Relaxed structures: Hf5Zr3N8

A uniaxial stress strained Hf5Zr3N8 along [010]. Positive strain is tensile. Indices refer to the conventional cell of the ordered crystal (Cm). On the cubic axes of the simpler crystal in which Zr and Hf aren't told apart, [010] is of the type <110>. The atoms and the rest of the lattice relaxed, so that the only stress is the imposed one.

Hf5Zr3N8 (Cm), -1% uniaxial strain along [010], relaxed in PBEsol (VASP):
{"group": "Cm", "cell": {"a": 10.628, "b": 3.16, "c": 11.089, "beta": 100.25}, "sites": [["Hf", "2a", 0.0019, 0.5, 0.2511], ["Hf", "2a", 0.2499, 0.5, 0.126], ["Hf", "2a", 0.2515, 0.5, 0.6252], ["Hf", "2a", 0.4977, 0.5, 0.9987], ["Hf", "2a", 0.4991, 0.5, 0.4992], ["N", "2a", 0.1223, 0.5, 0.44], ["N", "2a", 0.1224, 0, 0.1839], ["N", "2a", 0.1227, 0.5, 0.9434], ["N", "2a", 0.1272, 0, 0.6818], ["N", "2a", 0.3743, 0.5, 0.8121], ["N", "2a", 0.3758, 0, 0.5628], ["N", "2a", 0.376, 0, 0.0655], ["N", "2a", 0.3793, 0.5, 0.3105], ["Zr", "2a", 0.0021, 0.5, 0.7512], ["Zr", "2a", 0.2478, 0, 0.8747], ["Zr", "2a", 0.25, 0, 0.374]]}

Hf5Zr3N8 (Cm), -2% uniaxial strain along [010], relaxed in PBEsol (VASP):
{"group": "Cm", "cell": {"a": 10.671, "b": 3.128, "c": 11.116, "beta": 100.44}, "sites": [["Hf", "2a", 0.0021, 0.5, 0.2512], ["Hf", "2a", 0.2499, 0.5, 0.1261], ["Hf", "2a", 0.2516, 0.5, 0.6252], ["Hf", "2a", 0.4975, 0.5, 0.9986], ["Hf", "2a", 0.499, 0.5, 0.4992], ["N", "2a", 0.1223, 0.5, 0.4401], ["N", "2a", 0.1223, 0, 0.1838], ["N", "2a", 0.1227, 0.5, 0.9436], ["N", "2a", 0.1271, 0, 0.6816], ["N", "2a", 0.3743, 0.5, 0.8121], ["N", "2a", 0.3759, 0, 0.5628], ["N", "2a", 0.376, 0, 0.0656], ["N", "2a", 0.3794, 0.5, 0.3104], ["Zr", "2a", 0.0023, 0.5, 0.7513], ["Zr", "2a", 0.2476, 0, 0.8746], ["Zr", "2a", 0.25, 0, 0.374]]}

Hf5Zr3N8 (Cm), -3% uniaxial strain along [010], relaxed in PBEsol (VASP):
{"group": "Cm", "cell": {"a": 10.715, "b": 3.097, "c": 11.143, "beta": 100.64}, "sites": [["Hf", "2a", 0.0023, 0.5, 0.2512], ["Hf", "2a", 0.2499, 0.5, 0.1261], ["Hf", "2a", 0.2517, 0.5, 0.6253], ["Hf", "2a", 0.4973, 0.5, 0.9985], ["Hf", "2a", 0.4989, 0.5, 0.4991], ["N", "2a", 0.1222, 0, 0.1837], ["N", "2a", 0.1224, 0.5, 0.4402], ["N", "2a", 0.1228, 0.5, 0.9437], ["N", "2a", 0.1271, 0, 0.6815], ["N", "2a", 0.3743, 0.5, 0.8121], ["N", "2a", 0.3759, 0, 0.5629], ["N", "2a", 0.376, 0, 0.0656], ["N", "2a", 0.3794, 0.5, 0.3104], ["Zr", "2a", 0.0025, 0.5, 0.7513], ["Zr", "2a", 0.2475, 0, 0.8745], ["Zr", "2a", 0.25, 0, 0.3739]]}

Hf5Zr3N8 (Cm), -3% uniaxial strain along [010], other dimensions held, relaxed in PBEsol (VASP):
{"group": "Cm", "cell": {"a": 10.585, "b": 3.097, "c": 11.064, "beta": 100.08}, "sites": [["Hf", "2a", 0.0022, 0.5, 0.2513], ["Hf", "2a", 0.25, 0.5, 0.1262], ["Hf", "2a", 0.2517, 0.5, 0.6253], ["Hf", "2a", 0.4974, 0.5, 0.9984], ["Hf", "2a", 0.4989, 0.5, 0.499], ["N", "2a", 0.1223, 0, 0.1836], ["N", "2a", 0.1226, 0.5, 0.4402], ["N", "2a", 0.123, 0.5, 0.9436], ["N", "2a", 0.1268, 0, 0.6816], ["N", "2a", 0.3742, 0.5, 0.8121], ["N", "2a", 0.3759, 0, 0.5629], ["N", "2a", 0.376, 0, 0.0656], ["N", "2a", 0.3791, 0.5, 0.3105], ["Zr", "2a", 0.0024, 0.5, 0.7514], ["Zr", "2a", 0.2476, 0, 0.8745], ["Zr", "2a", 0.2499, 0, 0.3739]]}
